Monoclinic CsKAuSb from first principles

CsKAuSb was modelled from CsKAgSb (P21/m) by replacing Ag by Au.

How was it computed?
The geometry is from r2SCAN (our DFT code, 500 eV cutoff) under symmetry constraints. Single-point runs followed with the hybrid HSE06 (our DFT code) and the hybrid DD-PBE0 (VASP). Values from PBEsol (our DFT code) follow a separate relaxation.

Computing times, on virtual CPUs of a shared AMD EPYC server
Method | k-points | One run
r2SCAN (our DFT code) | 4×4×4 | 76 s on 1 CPU
PBEsol (our DFT code) | 4×4×4 | 46 s on 1 CPU
r2SCAN+D3(BJ)-ATM (our DFT code) | 4×4×4 | 42 s on 1 CPU
DD-PBE0 (VASP) | 3×3×2 | not given
HSE06 (our DFT code) | 3×3×2 | 58 s on 1 CPU
One run is the wall time to compute the 8-atom cell from scratch, at fixed geometry with those k-points, plus any analysis of its bands, orbitals and charges, which differs between methods. One run of DD-PBE0 (VASP) leaves out the run for its permittivity.

Spin-orbit coupling is left out of the properties listed below, though the crystal holds Sb. DD-PBE0 is a dielectric-dependent global hybrid on PBE, whose share of exact exchange is 1/ε∞. By the cell's electronic permittivity in r2SCAN, 1/ε∞ is 15.1%.

Where are the atoms?
The crystal is monoclinic (P21/m). Its primitive cell in POSCAR format:
CsKAuSb
1.0
6.3356 0 -0.2736
0 6.9019 0
-2.3567 0 7.0593
K Au Sb Cs
2 2 2 2
Direct
0.8025 0.75 0.5428
0.1975 0.25 0.4572
0 0.5 0
0 0 0
0.193 0.75 0.2827
0.807 0.25 0.7173
0.451 0.75 0.8562
0.549 0.25 0.1438

What does the calculation predict?
Property | Method and value
Band gap (eV) | r2SCAN gives 0.93, HSE06 gives 1.15, PBEsol gives 0.82, DD-PBE0 gives 1.32
Formation energy (eV/atom) | r2SCAN gives −0.631, PBEsol gives −0.484
Volume per atom (Å³) | r2SCAN gives 38.03, PBEsol gives 36.27
Bulk modulus (GPa) | PBEsol gives 18
Harmonic-mean electron mass (m_e) | r2SCAN gives 0.430, PBEsol gives 0.363
Harmonic-mean hole mass (m_e) | r2SCAN gives 1.30, PBEsol gives 3.27
Shear modulus (GPa) | PBEsol gives 8
Debye temperature from elasticity (K) | PBEsol gives 118

HLE16 in the program VASP disagrees on the harmonic-mean electron mass, giving 0.541 m_e.

What is known of its stability?
At 0 K, r2SCAN finds no imaginary vibration at the zone centre.